Ca2LaRh (Cmcm)

The starting structure is a calculated one from the Alexandria database (agm003623199).

Structure relaxed by r2SCAN in our DFT code. Also run on that structure: the hybrid HSE06 (our DFT code). Relaxed separately: PBEsol (our DFT code) and the machine-learned potential PET-OMAD-S.

Computing times, on virtual CPUs of a shared AMD EPYC server
Method | k-points | One run
r2SCAN (our DFT code) | 9×9×4 | 66 s on 2 CPUs
r2SCAN (VASP) | 9×9×4 | not given
PBEsol (our DFT code) | 9×9×4 | 75 s on 1 CPU
r2SCAN+SOC (our DFT code) | 9×9×4 | 86 s on 4 CPUs
HSE06 (our DFT code) | 9×9×4 | 93 s on 12 CPUs
PET-OMAD-S | n/a | under 1 s on 1 CPU
One run is the wall time to compute the 8-atom cell from scratch, at fixed geometry with those k-points, plus any analysis of its bands, orbitals and charges, which differs between methods.

HSE06 tends to make a metal's bands too wide and its moments too large, so a GGA is often nearer to measurement. The density of states is a broadened average over interpolated bands, and can be 20% or more from the value at the Fermi level itself.

data_Ca2LaRh
_symmetry_space_group_name_H-M 'Cmcm'
_symmetry_Int_Tables_number 63
_cell_length_a 3.958
_cell_length_b 13.09
_cell_length_c 9.868
_cell_angle_alpha 90
_cell_angle_beta 90
_cell_angle_gamma 90
loop_
_atom_site_label
_atom_site_fract_x
_atom_site_fract_y
_atom_site_fract_z
Ca1 0 0.1492 0.5726
Rh1 0 0.2256 0.25
La1 0 0.5899 0.25

At 0 K, PBEsol finds no imaginary vibration at the zone centre.

Property | r2SCAN | HSE06 | PBEsol | PET-OMAD-S
Formation energy (eV/atom) | −0.412 | n/a | −0.357 | −0.340
Volume per atom (Å³) | 31.95 | n/a | 30.18 | 30.38
Bulk modulus (GPa) | n/a | n/a | 30 | 30
Density of states at E_F (states/eV per atom) | 0.62 | 0.50 | 0.65 | n/a
Shear modulus (GPa) | n/a | n/a | 17 | 17
Debye temperature from elasticity (K) | n/a | n/a | 211 | 209
Highest phonon at Γ (cm⁻¹) | n/a | n/a | 199 | 188

It has no band gap in r2SCAN. It has none in HSE06 either.